Computed properties of V4AuGa (Cmmm)

The starting structure is a calculated one from the Alexandria database (agm005935947).

Structure relaxed by r2SCAN in our DFT code. Relaxed separately: the hybrid HSE06 (our DFT code).

Computing times, on virtual CPUs of a shared Intel Xeon server
Method | k-points | One run
r2SCAN (our DFT code) | 9×9×8 | 2.2 min on 1 CPU
OFR2 (VASP) | 9×9×8 | not given
r2SCAN (our DFT code, second run) | 9×9×8 | 3.8 min on 2 CPUs
HSE06 (our DFT code) | 7×7×7 | 81 s on 4 CPUs
HISS (our DFT code) | 7×7×7 | 93 s on 4 CPUs
One run is the wall time to compute the 6-atom cell from scratch, at fixed geometry with those k-points, plus any analysis of its bands, orbitals and charges, which differs between methods.

The plasma energy is the unscreened one, from the bands' slopes on the Fermi surface, which was sampled on a fine grid of its own, and not on the k-mesh. It is not the plasmon's energy, which is shifted by transitions between bands. Among metals that have been measured, Drude fits to optical data mostly come within 10% of such values for simple and noble metals. They are up to about 40% lower for transition metals and their compounds, and lower still for strongly correlated ones. The mean over directions is a root mean square. Spin-orbit coupling can matter with Au: in tests on metals with 5d elements, it lowered the plasma energy by 5% typically and 17% at most. The product ρλ of resistivity and mean free path follows from the Fermi surface alone, which was sampled on a fine grid of its own, and not on the k-mesh. It assumes one mean free path λ for all electrons, and gives neither ρ nor λ by itself. The smaller it is, the less resistivity a thin film's or wire's surfaces add. As a guide to real films it is rough: among metals that have been measured, fits to resistivity against thickness match it for some, and are larger for most, at times tenfold. The mean over directions is a harmonic one. Spin-orbit coupling can matter with Au: in tests on W and Pt, it raised ρλ by 10 to 25%. HSE06 tends to make a metal's bands too wide and its moments too large, so a GGA is often nearer to measurement.

Orthorhombic, Cmmm (No. 65), with a = 4.428 Å, b = 8.727 Å, c = 4.418 Å
V 4i (0, 0.325, 0), 4j (0, 0.186, 1/2)
Ga 2c (0, 1/2, 1/2)
Au 2a (0, 0, 0)

At 0 K, PBEsol in our DFT code finds no imaginary vibration in a supercell of 162 atoms.

Property | Method and value
Formation energy (eV/atom) | r2SCAN gives −0.093, HSE06 gives −0.094
Volume per atom (Å³) | r2SCAN gives 14.23, HSE06 gives 14.13
Drude plasma energy (mean over directions), in eV | r2SCAN gives 3.47
Resistivity times mean free path, ρλ (mean over directions), in 10⁻¹⁶ Ω m² | r2SCAN gives 10.83

It has no band gap in r2SCAN, and the states at the Fermi level are mainly V d. It has none in HSE06 or HISS either.